Relaxed structures: Sc2MnTeO8

In Sc2MnTeO8, one Te atom in 4 was replaced by V, Se or Nb. All runs used one cell of 48 atoms, in which the atoms and the lattice relaxed.

Sc2MnTeO8 (Cmmm), spin-polarized, relaxed in r2SCAN+rVV10:
{"group": "Cmmm", "cell": {"a": 6.48, "b": 6.769, "c": 6.094}, "sites": [["Mn", "2a", 0, 0, 0], ["O", "4g", 0.2139, 0.5, 0], ["O", "4h", 0.208, 0.5, 0.5], ["O", "8n", 0, 0.1822, 0.2519], ["Sc", "4l", 0, 0.5, 0.2406], ["Te", "2d", 0, 0, 0.5]]}

Sc2MnTeO8 (Cmmm), spin-polarized, relaxed in PBEsol0:
{"group": "Cmmm", "cell": {"a": 6.432, "b": 6.734, "c": 6.041}, "sites": [["Mn", "2a", 0, 0, 0], ["O", "4g", 0.2144, 0.5, 0], ["O", "4h", 0.2083, 0.5, 0.5], ["O", "8n", 0, 0.1811, 0.2519], ["Sc", "4l", 0, 0.5, 0.2407], ["Te", "2d", 0, 0, 0.5]]}

Sc2MnTeO8 (Cmmm), spin-polarized, relaxed in HSE06:
{"group": "Cmmm", "cell": {"a": 6.473, "b": 6.804, "c": 6.083}, "sites": [["Mn", "2a", 0, 0, 0], ["O", "4g", 0.2137, 0.5, 0], ["O", "4h", 0.2085, 0.5, 0.5], ["O", "8n", 0, 0.1805, 0.2527], ["Sc", "4l", 0, 0.5, 0.2408], ["Te", "2d", 0, 0, 0.5]]}

V substituting for Te in Sc2MnTeO8 (Cmmm), 1 in 4, spin-polarized, relaxed in r2SCAN:
{"group": "Fmmm", "cell": {"a": 12.148, "b": 12.971, "c": 13.526}, "sites": [["Mn", "8f", 0.25, 0.25, 0.25], ["Mn", "8g", 0.2446, 0, 0.5], ["O", "8h", 0, 0.1421, 0.5], ["O", "8h", 0, 0.1467, 0], ["O", "16k", 0.25, 0.1077, 0.25], ["O", "16m", 0, 0.1045, 0.2501], ["O", "16n", 0.123, 0, 0.411], ["O", "16n", 0.1237, 0, 0.0921], ["O", "16o", 0.2493, 0.1426, 0], ["O", "32p", 0.1243, 0.2495, 0.3411], ["Sc", "16n", 0.129, 0, 0.2517], ["Sc", "16o", 0.1277, 0.2476, 0.5], ["Te", "4a", 0, 0, 0], ["Te", "8c", 0, 0.25, 0.25], ["V", "4b", 0, 0, 0.5]]}

V substituting for Te in Sc2MnTeO8 (Cmmm), 1 in 4, spin-polarized, relaxed in PBEsol:
{"group": "Fmmm", "cell": {"a": 12.113, "b": 12.944, "c": 13.488}, "sites": [["Mn", "8f", 0.25, 0.25, 0.25], ["Mn", "8g", 0.244, 0, 0.5], ["O", "8h", 0, 0.1428, 0.5], ["O", "8h", 0, 0.1479, 0], ["O", "16k", 0.25, 0.1079, 0.25], ["O", "16m", 0, 0.1034, 0.2499], ["O", "16n", 0.1233, 0, 0.4112], ["O", "16n", 0.1253, 0, 0.0924], ["O", "16o", 0.249, 0.1419, 0], ["O", "32p", 0.1258, 0.2493, 0.3415], ["Sc", "16n", 0.1295, 0, 0.2516], ["Sc", "16o", 0.1276, 0.2472, 0.5], ["Te", "4a", 0, 0, 0], ["Te", "8c", 0, 0.25, 0.25], ["V", "4b", 0, 0, 0.5]]}

V substituting for Te in Sc2MnTeO8 (Cmmm), 1 in 4, spin-polarized, relaxed in r2SCAN+rVV10:
{"group": "Fmmm", "cell": {"a": 12.13, "b": 12.945, "c": 13.471}, "sites": [["Mn", "8f", 0.25, 0.25, 0.25], ["Mn", "8g", 0.2448, 0, 0.5], ["O", "8h", 0, 0.1421, 0.5], ["O", "8h", 0, 0.1467, 0], ["O", "16k", 0.25, 0.1079, 0.25], ["O", "16m", 0, 0.1044, 0.25], ["O", "16n", 0.1231, 0, 0.4108], ["O", "16n", 0.1239, 0, 0.0923], ["O", "16o", 0.2491, 0.1425, 0], ["O", "32p", 0.1244, 0.2494, 0.3413], ["Sc", "16n", 0.129, 0, 0.2518], ["Sc", "16o", 0.1277, 0.2475, 0.5], ["Te", "4a", 0, 0, 0], ["Te", "8c", 0, 0.25, 0.25], ["V", "4b", 0, 0, 0.5]]}

Se substituting for Te in Sc2MnTeO8 (Cmmm), 1 in 4, spin-polarized, relaxed in r2SCAN:
{"group": "Fmmm", "cell": {"a": 12.133, "b": 12.938, "c": 13.559}, "sites": [["Mn", "8f", 0.25, 0.25, 0.25], ["Mn", "8g", 0.2468, 0, 0.5], ["O", "8h", 0, 0.1377, 0.5], ["O", "8h", 0, 0.1473, 0], ["O", "16k", 0.25, 0.1066, 0.25], ["O", "16m", 0, 0.1042, 0.248], ["O", "16n", 0.1162, 0, 0.4121], ["O", "16n", 0.1247, 0, 0.0912], ["O", "16o", 0.249, 0.1432, 0], ["O", "32p", 0.1241, 0.2489, 0.3411], ["Sc", "16n", 0.1289, 0, 0.2511], ["Sc", "16o", 0.129, 0.2472, 0.5], ["Se", "4b", 0, 0, 0.5], ["Te", "4a", 0, 0, 0], ["Te", "8c", 0, 0.25, 0.25]]}

Se substituting for Te in Sc2MnTeO8 (Cmmm), 1 in 4, spin-polarized, relaxed in PBEsol:
{"group": "Fmmm", "cell": {"a": 12.115, "b": 12.923, "c": 13.519}, "sites": [["Mn", "8f", 0.25, 0.25, 0.25], ["Mn", "8g", 0.2467, 0, 0.5], ["O", "8h", 0, 0.1387, 0.5], ["O", "8h", 0, 0.1484, 0], ["O", "16k", 0.25, 0.1067, 0.25], ["O", "16m", 0, 0.1031, 0.2478], ["O", "16n", 0.1173, 0, 0.412], ["O", "16n", 0.1261, 0, 0.0915], ["O", "16o", 0.2489, 0.1432, 0], ["O", "32p", 0.1254, 0.2488, 0.3414], ["Sc", "16n", 0.1293, 0, 0.2512], ["Sc", "16o", 0.1293, 0.2472, 0.5], ["Se", "4b", 0, 0, 0.5], ["Te", "4a", 0, 0, 0], ["Te", "8c", 0, 0.25, 0.25]]}

Se substituting for Te in Sc2MnTeO8 (Cmmm), 1 in 4, spin-polarized, relaxed in r2SCAN+rVV10:
{"group": "Fmmm", "cell": {"a": 12.114, "b": 12.912, "c": 13.501}, "sites": [["Mn", "8f", 0.25, 0.25, 0.25], ["Mn", "8g", 0.2469, 0, 0.5], ["O", "8h", 0, 0.1377, 0.5], ["O", "8h", 0, 0.1473, 0], ["O", "16k", 0.25, 0.1067, 0.25], ["O", "16m", 0, 0.1042, 0.2478], ["O", "16n", 0.1162, 0, 0.4119], ["O", "16n", 0.1248, 0, 0.0914], ["O", "16o", 0.249, 0.1431, 0], ["O", "32p", 0.1242, 0.2488, 0.3414], ["Sc", "16n", 0.1289, 0, 0.2513], ["Sc", "16o", 0.129, 0.2472, 0.5], ["Se", "4b", 0, 0, 0.5], ["Te", "4a", 0, 0, 0], ["Te", "8c", 0, 0.25, 0.25]]}

Se substituting for Te in Sc2MnTeO8 (Cmmm), 1 in 4, spin-polarized, relaxed in PBEsol0:
{"group": "Fmmm", "cell": {"a": 12.005, "b": 12.814, "c": 13.427}, "sites": [["Mn", "8f", 0.25, 0.25, 0.25], ["Mn", "8g", 0.2469, 0, 0.5], ["O", "8h", 0, 0.1372, 0.5], ["O", "8h", 0, 0.1471, 0], ["O", "16k", 0.25, 0.107, 0.25], ["O", "16m", 0, 0.1043, 0.2478], ["O", "16n", 0.1154, 0, 0.4127], ["O", "16n", 0.1249, 0, 0.0909], ["O", "16o", 0.249, 0.1429, 0], ["O", "32p", 0.1242, 0.2488, 0.3408], ["Sc", "16n", 0.1289, 0, 0.2514], ["Sc", "16o", 0.1289, 0.2471, 0.5], ["Se", "4b", 0, 0, 0.5], ["Te", "4a", 0, 0, 0], ["Te", "8c", 0, 0.25, 0.25]]}

Se substituting for Te in Sc2MnTeO8 (Cmmm), 1 in 4, spin-polarized, relaxed in HSE06:
{"group": "Fmmm", "cell": {"a": 12.091, "b": 12.895, "c": 13.57}, "sites": [["Mn", "8f", 0.25, 0.25, 0.25], ["Mn", "8g", 0.2468, 0, 0.5], ["O", "8h", 0, 0.1372, 0.5], ["O", "8h", 0, 0.1471, 0], ["O", "16k", 0.25, 0.1066, 0.25], ["O", "16m", 0, 0.1044, 0.248], ["O", "16n", 0.1154, 0, 0.413], ["O", "16n", 0.1244, 0, 0.0906], ["O", "16o", 0.2491, 0.1432, 0], ["O", "32p", 0.1239, 0.2489, 0.3405], ["Sc", "16n", 0.1288, 0, 0.2511], ["Sc", "16o", 0.1288, 0.2472, 0.5], ["Se", "4b", 0, 0, 0.5], ["Te", "4a", 0, 0, 0], ["Te", "8c", 0, 0.25, 0.25]]}

Nb substituting for Te in Sc2MnTeO8 (Cmmm), 1 in 4, spin-polarized, relaxed in r2SCAN:
{"group": "Fmmm", "cell": {"a": 12.219, "b": 13.019, "c": 13.553}, "sites": [["Mn", "8f", 0.25, 0.25, 0.25], ["Mn", "8g", 0.248, 0, 0.5], ["Nb", "4b", 0, 0, 0.5], ["O", "8h", 0, 0.1455, 0], ["O", "8h", 0, 0.1496, 0.5], ["O", "16k", 0.25, 0.1081, 0.25], ["O", "16m", 0, 0.1044, 0.2517], ["O", "16n", 0.123, 0, 0.0919], ["O", "16n", 0.1299, 0, 0.4084], ["O", "16o", 0.2495, 0.1424, 0], ["O", "32p", 0.1242, 0.2496, 0.1591], ["Sc", "16n", 0.1296, 0, 0.2508], ["Sc", "16o", 0.1281, 0.2496, 0.5], ["Te", "4a", 0, 0, 0], ["Te", "8c", 0, 0.25, 0.25]]}

Nb substituting for Te in Sc2MnTeO8 (Cmmm), 1 in 4, spin-polarized, relaxed in PBEsol:
{"group": "Fmmm", "cell": {"a": 12.184, "b": 12.989, "c": 13.516}, "sites": [["Mn", "8f", 0.25, 0.25, 0.25], ["Mn", "8g", 0.2477, 0, 0.5], ["Nb", "4b", 0, 0, 0.5], ["O", "8h", 0, 0.1466, 0], ["O", "8h", 0, 0.1499, 0.5], ["O", "16k", 0.25, 0.1083, 0.25], ["O", "16m", 0, 0.1032, 0.2514], ["O", "16n", 0.1248, 0, 0.0921], ["O", "16n", 0.1302, 0, 0.4085], ["O", "16o", 0.2494, 0.1419, 0], ["O", "32p", 0.1256, 0.2498, 0.1588], ["Sc", "16n", 0.13, 0, 0.2508], ["Sc", "16o", 0.1284, 0.2494, 0.5], ["Te", "4a", 0, 0, 0], ["Te", "8c", 0, 0.25, 0.25]]}

Nb substituting for Te in Sc2MnTeO8 (Cmmm), 1 in 4, spin-polarized, relaxed in r2SCAN+rVV10:
{"group": "Fmmm", "cell": {"a": 12.201, "b": 12.992, "c": 13.499}, "sites": [["Mn", "8f", 0.25, 0.25, 0.25], ["Mn", "8g", 0.2481, 0, 0.5], ["Nb", "4b", 0, 0, 0.5], ["O", "8h", 0, 0.1455, 0], ["O", "8h", 0, 0.1496, 0.5], ["O", "16k", 0.25, 0.1082, 0.25], ["O", "16m", 0, 0.1043, 0.2517], ["O", "16n", 0.1232, 0, 0.0921], ["O", "16n", 0.1301, 0, 0.4082], ["O", "16o", 0.2495, 0.1423, 0], ["O", "32p", 0.1243, 0.2496, 0.1589], ["Sc", "16n", 0.1296, 0, 0.2509], ["Sc", "16o", 0.1281, 0.2496, 0.5], ["Te", "4a", 0, 0, 0], ["Te", "8c", 0, 0.25, 0.25]]}

Nb substituting for Te in Sc2MnTeO8 (Cmmm), 1 in 4, spin-polarized, relaxed in HSE06:
{"group": "Fmmm", "cell": {"a": 12.19, "b": 12.99, "c": 13.559}, "sites": [["Mn", "8f", 0.25, 0.25, 0.25], ["Mn", "8g", 0.2478, 0, 0.5], ["Nb", "4b", 0, 0, 0.5], ["O", "8h", 0, 0.1455, 0], ["O", "8h", 0, 0.1496, 0.5], ["O", "16k", 0.25, 0.1076, 0.25], ["O", "16m", 0, 0.1048, 0.2519], ["O", "16n", 0.1225, 0, 0.091], ["O", "16n", 0.1297, 0, 0.4095], ["O", "16o", 0.2497, 0.1423, 0], ["O", "32p", 0.124, 0.2495, 0.1594], ["Sc", "16n", 0.1301, 0, 0.2508], ["Sc", "16o", 0.1265, 0.2497, 0.5], ["Te", "4a", 0, 0, 0], ["Te", "8c", 0, 0.25, 0.25]]}
